Relaxed structures: In3AlSe4

In In3AlSe4, every Se atom was replaced by P or S. Each began in the structure of In3AlSe4, and the atoms and the lattice relaxed within its symmetry.

In3AlP4 (I-43m), unstable to distortion according to a learned potential, relaxed in PBEsol (VASP):
{"group": "I-43m", "cell": {"a": 6.746}, "sites": [["Al", "2a", 0, 0, 0], ["In", "6b", 0, 0, 0.5], ["P", "8c", 0.2041, 0.2041, 0.2041]]}

In3AlP4 (I-42m), held on the lattice of In3AlSe4, relaxed in PBEsol (VASP):
{"group": "I-42m", "cell": {"a": 7.951, "c": 6.488}, "sites": [["Al", "2a", 0, 0, 0], ["In", "2b", 0, 0, 0.5], ["In", "4c", 0, 0.5, 0], ["P", "8i", 0.1746, 0.1746, 0.2188]]}
